Relaxed structures: SrAuAg

Films of SrAuAg with (11-20) faces were cut to different thicknesses. Each has the bulk's composition, and bare surfaces. The in-plane lattice was held at the bulk's, and all atoms relaxed.

SrAuAg (P-6m2), relaxed in r2SCAN (VASP):
{"group": "P-6m2", "cell": {"a": 4.762, "c": 3.951}, "sites": [["Ag", "1d", "1/3", "2/3", 0.5], ["Au", "1f", "2/3", "1/3", 0.5], ["Sr", "1a", 0, 0, 0]]}

SrAuAg (P-6m2), relaxed in PBEsol (VASP):
{"group": "P-6m2", "cell": {"a": 4.723, "c": 3.859}, "sites": [["Ag", "1d", "1/3", "2/3", 0.5], ["Au", "1f", "2/3", "1/3", 0.5], ["Sr", "1a", 0, 0, 0]]}

SrAuAg (P-6m2), relaxed in LDA (SIESTA):
{"group": "P-6m2", "cell": {"a": 4.686, "c": 3.799}, "sites": [["Ag", "1d", "1/3", "2/3", 0.5], ["Au", "1f", "2/3", "1/3", 0.5], ["Sr", "1a", 0, 0, 0]]}

The (11-20) surface of SrAuAg (P-6m2), 4.7 Å film, relaxed in r2SCAN (VASP):
6
Lattice="3.9517 0 0 0 8.2484 0 0 0 15.3576" pbc="T T F"
Ag 1.976 1.339 6.215
Au 1.976 6.825 6.606
Sr 0 4.209 6.848
Sr 0 0.085 8.51
Au 1.976 2.701 8.751
Ag 1.976 5.463 9.143

The (11-20) surface of SrAuAg (P-6m2), 4.7 Å film, relaxed in PBEsol (VASP):
6
Lattice="3.8595 0 0 0 8.1798 0 0 0 15.3576" pbc="T T F"
Ag 1.93 1.31 6.269
Au 1.93 6.782 6.656
Sr 0 4.178 6.783
Sr 0 0.088 8.575
Au 1.93 2.692 8.701
Ag 1.93 5.4 9.089

The (11-20) surface of SrAuAg (P-6m2), 4.7 Å film, relaxed in LDA (SIESTA):
6
Lattice="3.7985 0 0 0 8.1173 0 0 0 15.3576" pbc="T T F"
Ag 1.899 1.311 6.296
Au 1.899 6.734 6.622
Sr 0 4.132 6.769
Sr 0 0.073 8.589
Au 1.899 2.675 8.735
Ag 1.899 5.369 9.061

The (11-20) surface of SrAuAg (P-6m2), 7.1 Å film, relaxed in r2SCAN (VASP):
9
Lattice="3.9517 0 0 0 8.2484 0 0 0 17.7152" pbc="T T F"
Ag 1.976 1.375 6.435
Au 1.976 6.889 6.562
Sr 0 4.146 6.694
Sr 0 0.013 8.858
Au 1.976 2.708 8.858
Ag 1.976 5.452 8.858
Sr 0 4.146 11.021
Au 1.976 6.889 11.154
Ag 1.976 1.375 11.28

The (11-20) surface of SrAuAg (P-6m2), 7.1 Å film, relaxed in PBEsol (VASP):
9
Lattice="3.8595 0 0 0 8.1798 0 0 0 17.7152" pbc="T T F"
Ag 1.93 1.356 6.469
Au 1.93 6.83 6.573
Sr 0 4.117 6.706
Sr 0 0.007 8.858
Au 1.93 2.692 8.858
Ag 1.93 5.417 8.858
Sr 0 4.117 11.01
Au 1.93 6.83 11.142
Ag 1.93 1.356 11.247

The (11-20) surface of SrAuAg (P-6m2), 7.1 Å film, relaxed in LDA (SIESTA):
9
Lattice="3.7985 0 0 0 8.1173 0 0 0 17.7152" pbc="T T F"
Ag 1.899 1.343 6.482
Au 1.899 6.774 6.575
Sr 0 4.078 6.719
Sr 0 0.016 8.858
Au 1.899 2.678 8.858
Ag 1.899 5.388 8.858
Sr 0 4.078 10.996
Au 1.899 6.774 11.14
Ag 1.899 1.343 11.233

The (11-20) surface of SrAuAg (P-6m2), 9.4 Å film, relaxed in r2SCAN (VASP):
12
Lattice="3.9517 0 0 0 8.2484 0 0 0 20.0728" pbc="T T F"
Ag 1.976 1.357 6.384
Au 1.976 6.838 6.557
Sr 0 4.187 6.71
Sr 0 0 8.787
Au 1.976 2.748 8.777
Ag 1.976 5.491 8.968
Ag 1.976 1.367 11.105
Sr 0 4.124 11.286
Au 1.976 6.872 11.296
Sr 0 0.062 13.363
Au 1.976 2.714 13.516
Ag 1.976 5.481 13.688

The (11-20) surface of SrAuAg (P-6m2), 9.4 Å film, relaxed in PBEsol (VASP):
12
Lattice="3.8595 0 0 0 8.1798 0 0 0 20.0728" pbc="T T F"
Ag 1.93 1.338 6.424
Au 1.93 6.787 6.583
Sr 0 4.153 6.726
Au 1.93 2.725 8.786
Sr 0 8.178 8.796
Ag 1.93 5.448 8.967
Ag 1.93 1.358 11.105
Sr 0 4.088 11.277
Au 1.93 6.815 11.287
Sr 0 0.064 13.347
Au 1.93 2.697 13.489
Ag 1.93 5.428 13.648

The (11-20) surface of SrAuAg (P-6m2), 9.4 Å film, relaxed in LDA (SIESTA):
12
Lattice="3.7985 0 0 0 8.1173 0 0 0 20.0728" pbc="T T F"
Ag 1.899 1.332 6.461
Au 1.899 6.739 6.59
Sr 0 4.107 6.736
Sr 0 0.001 8.827
Au 1.899 2.704 8.819
Ag 1.899 5.411 8.951
Ag 1.899 1.352 11.121
Sr 0 4.06 11.245
Au 1.899 6.762 11.254
Sr 0 0.048 13.337
Au 1.899 2.68 13.483
Ag 1.899 5.39 13.612

The (11-20) surface of SrAuAg (P-6m2), 11.8 Å film, relaxed in r2SCAN (VASP):
15
Lattice="3.9517 0 0 0 8.2484 0 0 0 22.4303" pbc="T T F"
Ag 1.976 1.364 6.373
Au 1.976 6.847 6.541
Sr 0 4.171 6.727
Sr 0 0.007 8.773
Au 1.976 2.716 8.803
Ag 1.976 5.474 8.935
Ag 1.976 1.409 11.215
Sr 0 4.106 11.215
Au 1.976 6.942 11.215
Ag 1.976 5.474 13.496
Au 1.976 2.716 13.627
Sr 0 0.007 13.657
Sr 0 4.171 15.703
Au 1.976 6.847 15.889
Ag 1.976 1.364 16.057

The (11-20) surface of SrAuAg (P-6m2), 11.8 Å film, relaxed in PBEsol (VASP):
15
Lattice="3.8595 0 0 0 8.1798 0 0 0 22.4303" pbc="T T F"
Ag 1.93 1.346 6.421
Au 1.93 6.794 6.576
Sr 0 4.134 6.752
Sr 0 0.006 8.789
Au 1.93 2.695 8.821
Ag 1.93 5.432 8.944
Ag 1.93 1.397 11.215
Sr 0 4.075 11.215
Au 1.93 6.88 11.215
Ag 1.93 5.432 13.486
Sr 0 0.006 13.641
Au 1.93 2.695 13.609
Sr 0 4.134 15.678
Au 1.93 6.794 15.854
Ag 1.93 1.346 16.009

The (11-20) surface of SrAuAg (P-6m2), 11.8 Å film, relaxed in LDA (SIESTA):
15
Lattice="3.7985 0 0 0 8.1173 0 0 0 22.4303" pbc="T T F"
Ag 1.899 1.338 6.467
Au 1.899 6.745 6.596
Sr 0 4.092 6.774
Sr 0 0.009 8.823
Au 1.899 2.68 8.854
Ag 1.899 5.398 8.947
Ag 1.899 1.376 11.215
Sr 0 4.049 11.215
Au 1.899 6.814 11.215
Ag 1.899 5.398 13.484
Sr 0 0.009 13.608
Au 1.899 2.68 13.576
Sr 0 4.092 15.656
Au 1.899 6.745 15.834
Ag 1.899 1.338 15.963
